Relaxed structures: Ca3La3Pd4

One point defect at a time was put into Ca3La3Pd4: La-on-Pd antisite (site 3 of 3); La vacancy (site 1 of 2). The perfect cell has 30 atoms. Its lattice was held, and the atoms relaxed.

Ca3La3Pd4 (C2), relaxed in r2SCAN:
{"group": "C2", "cell": {"a": 11.213, "b": 11.478, "c": 4.165, "beta": 90.0}, "sites": [["Ca", "2b", 0, 0.9999, 0.5], ["Ca", "4c", 0.2441, 0.0849, 0], ["La", "2b", 0, 0.6775, 0.5], ["La", "4c", 0.1626, 0.3362, 0.4999], ["Pd", "2a", 0, 0.2109, 0], ["Pd", "2a", 0, 0.4701, 0], ["Pd", "4c", 0.1322, 0.8319, 0.0002]]}

Ca3La3Pd4 (C2), relaxed in PBEsol:
{"group": "C2", "cell": {"a": 11.081, "b": 11.33, "c": 4.088, "beta": 90.0}, "sites": [["Ca", "2b", 0, 0.9996, 0.5], ["Ca", "4c", 0.2445, 0.0851, 0], ["La", "2b", 0, 0.677, 0.5], ["La", "4c", 0.1627, 0.3364, 0.5], ["Pd", "2a", 0, 0.2117, 0], ["Pd", "2a", 0, 0.47, 0], ["Pd", "4c", 0.132, 0.8315, 0.0002]]}

A neutral La-on-Pd antisite (site 3 of 3) in Ca3La3Pd4 (C2), 30-atom cell, relaxed in r2SCAN:
30
Lattice="4.1648 -5.6065 5.7388 -4.1648 5.6065 5.7388 -8.3296 -5.6065 -5.7388" pbc="T T T"
Pd -6.302 -4.068 -3.847
Ca -6.265 -2.826 -0.993
Ca -4.209 -0.09 0.007
Pd -6.244 -5.686 0.261
Pd -2.026 -5.642 0.336
La -4.173 -7.372 1.881
La -8.199 -3.883 1.874
La -0.117 -3.893 1.869
La -4.146 -3.754 1.885
Pd -6.325 -1.488 1.903
Pd -2.016 -1.45 1.895
Pd -6.167 1.508 1.908
Pd -2.161 1.499 1.93
La -10.377 -1.331 2.123
Pd -2.014 -5.678 3.297
Pd -6.239 -5.649 3.341
La -4.179 -0.084 3.676
La -0.205 0.067 3.82
La -8.108 0.06 3.855
Ca -2.005 -2.844 4.726
Ca -2.142 2.874 4.669
Ca -6.253 -2.941 4.773
Ca -6.187 2.92 4.786
Ca 1.994 -2.928 4.931
Ca -3.968 -5.524 5.614
Ca 4.013 -5.519 5.636
Pd -2.122 0.069 6.075
La -4.129 -1.901 7.611
La -0.047 -1.808 7.62
Pd -2.131 0.084 9.024

A neutral La-on-Pd antisite (site 3 of 3) in Ca3La3Pd4 (C2), 30-atom cell, relaxed in PBEsol:
30
Lattice="4.0876 -5.5404 5.665 -4.0876 5.5404 5.665 -8.1752 -5.5404 -5.665" pbc="T T T"
Pd -6.181 -4.011 -3.806
Ca -6.16 -2.775 -0.97
Ca -4.128 -0.084 0.012
Pd -6.123 -5.622 0.276
Pd -1.988 -5.565 0.333
La -8.062 -3.85 1.838
La -0.103 -3.832 1.845
La -4.068 -3.711 1.849
La -4.089 -7.299 1.855
Pd -6.227 -1.462 1.881
Pd -1.974 -1.434 1.876
Pd -6.06 1.48 1.886
Pd -2.108 1.469 1.914
La -10.163 -1.336 2.111
Pd -1.986 -5.597 3.246
Pd -6.114 -5.581 3.283
La -4.096 -0.068 3.633
La -7.988 0.071 3.804
La -0.169 0.053 3.777
Ca -2.092 2.829 4.618
Ca -6.148 -2.871 4.685
Ca -1.974 -2.807 4.666
Ca -6.071 2.876 4.72
Ca 1.963 -2.902 4.867
Ca -3.926 -5.443 5.543
Ca 3.969 -5.46 5.565
Pd -2.095 0.046 5.995
La -4.062 -1.873 7.518
La -0.041 -1.794 7.525
Pd -2.099 0.066 8.901

A neutral La vacancy (site 1 of 2) in Ca3La3Pd4 (C2), 30-atom cell, relaxed in r2SCAN:
{"group": "C2", "cell": {"a": 13.968, "b": 11.478, "c": 11.961, "beta": 123.02}, "sites": [["Ca", "2a", 0, 0.977, 0], ["Ca", "4c", 0.0805, 0.5938, 0.3059], ["Ca", "4c", 0.0903, 0.0825, 0.3297], ["Ca", "4c", 0.1569, 0.506, 0.659], ["Ca", "4c", 0.2351, 0.5876, 0.9988], ["La", "4c", 0.0538, 0.3245, 0.8939], ["La", "4c", 0.1117, 0.8406, 0.775], ["La", "4c", 0.1585, 0.1812, 0.6629], ["La", "4c", 0.2203, 0.836, 0.5557], ["Pd", "2b", 0, 0.7152, 0.5], ["Pd", "2b", 0, 0.9731, 0.5], ["Pd", "4c", 0.0445, 0.3344, 0.4072], ["Pd", "4c", 0.1375, 0.8419, 0.2643], ["Pd", "4c", 0.1723, 0.1997, 0.1645], ["Pd", "4c", 0.1807, 0.4539, 0.1789], ["Pd", "4c", 0.227, 0.8433, 0.0892]]}

A neutral La vacancy (site 1 of 2) in Ca3La3Pd4 (C2), 30-atom cell, relaxed in PBEsol:
{"group": "C2", "cell": {"a": 13.77, "b": 11.33, "c": 11.811, "beta": 123.33}, "sites": [["Ca", "2a", 0, 0.9788, 0], ["Ca", "4c", 0.0792, 0.5932, 0.308], ["Ca", "4c", 0.0896, 0.0829, 0.3306], ["Ca", "4c", 0.1584, 0.5045, 0.6592], ["Ca", "4c", 0.2339, 0.5884, 0.9975], ["La", "4c", 0.0535, 0.3248, 0.8939], ["La", "4c", 0.1119, 0.8414, 0.7755], ["La", "4c", 0.1603, 0.1802, 0.6639], ["La", "4c", 0.2207, 0.8359, 0.5566], ["Pd", "2b", 0, 0.7156, 0.5], ["Pd", "2b", 0, 0.9725, 0.5], ["Pd", "4c", 0.0439, 0.3336, 0.4078], ["Pd", "4c", 0.1362, 0.8405, 0.2642], ["Pd", "4c", 0.1724, 0.2006, 0.1649], ["Pd", "4c", 0.1784, 0.4557, 0.1771], ["Pd", "4c", 0.2265, 0.843, 0.0894]]}
